Relaxed structures: Ru4RhCoAl6

The amount of Ga in Ru4RhCoAl6 was varied, by putting it in place of one Al atom (next to 6 Al, 2 Co, 2 Rh and 4 Ru) in cells of 24 and 12 atoms. In each cell the atoms and the lattice relaxed.

Ru4RhCoAl6 (P4mm), relaxed in r2SCAN+rVV10 (VASP):
{"group": "P4mm", "cell": {"a": 4.173, "c": 8.873}, "sites": [["Al", "2c", 0, 0.5, 0.0004], ["Al", "2c", 0, 0.5, 0.3374], ["Al", "2c", 0, 0.5, 0.6621], ["Co", "1b", 0.5, 0.5, 0.5011], ["Rh", "1a", 0, 0, 0.831], ["Ru", "1a", 0, 0, 0.169], ["Ru", "1a", 0, 0, 0.5006], ["Ru", "1b", 0.5, 0.5, 0.1694], ["Ru", "1b", 0.5, 0.5, 0.829]]}

Ga substituting for Al (next to 6 Al, 2 Co, 2 Rh and 4 Ru) in Ru4RhCoAl6 (P4mm), 8.33% Ga, relaxed in PBEsol (GPAW):
24
Lattice="-4.18 4.1827 0 -4.18 -4.1827 0 4.18 0 8.9017" pbc="T T T"
Al -6.27 0 0.003
Al -2.09 0 0.003
Al -4.18 2.091 0.017
Ru -2.092 -2.091 1.503
Ru -4.18 0.001 1.509
Ru 0 -0.001 1.509
Ru -2.088 2.091 1.503
Al -4.18 -2.091 2.989
Al -6.27 0 3.003
Al -2.09 0 3.003
Al -4.18 2.091 3.007
Co -2.091 -2.091 4.459
Ru -4.18 -0.002 4.452
Ru 0 0.002 4.452
Co -2.089 2.091 4.459
Al 0 -2.091 5.897
Al -2.09 0 5.897
Al 2.09 0 5.897
Ga 0 2.091 5.887
Ru -2.099 -2.091 7.384
Rh -4.18 0.003 7.402
Rh 0 -0.003 7.402
Ru -2.081 2.091 7.384
Al 0 -2.091 8.898

Ga substituting for Al (next to 6 Al, 2 Co, 2 Rh and 4 Ru) in Ru4RhCoAl6 (P4mm), 16.7% Ga, relaxed in PBEsol (GPAW):
12
Lattice="4.1863 0 0 0 4.1916 0 0 0 8.8802" pbc="T T T"
Al 2.093 0 0.008
Al 0 2.096 0.014
Ru 0 0 1.504
Ru 2.093 2.096 1.502
Al 2.093 0 2.991
Al 0 2.096 2.981
Ru 0 0 4.445
Co 2.093 2.096 4.447
Al 2.093 0 5.885
Ga 0 2.096 5.874
Rh 0 0 7.389
Ru 2.093 2.096 7.361

Ga substituting for Al (next to 6 Al, 2 Co, 2 Rh and 4 Ru) in Ru4RhCoAl6 (P4mm), 16.7% Ga, relaxed in r2SCAN+rVV10 (VASP):
12
Lattice="4.1733 0 0 0 4.1803 0 0 0 8.8789" pbc="T T T"
Al 2.087 0 0.006
Al 0 2.09 0.012
Ru 0 0 1.502
Ru 2.087 2.09 1.504
Al 2.087 0 2.994
Al 0 2.09 2.985
Ru 0 0 4.446
Co 2.087 2.09 4.447
Al 2.087 0 5.883
Ga 0 2.09 5.87
Rh 0 0 7.388
Ru 2.087 2.09 7.358
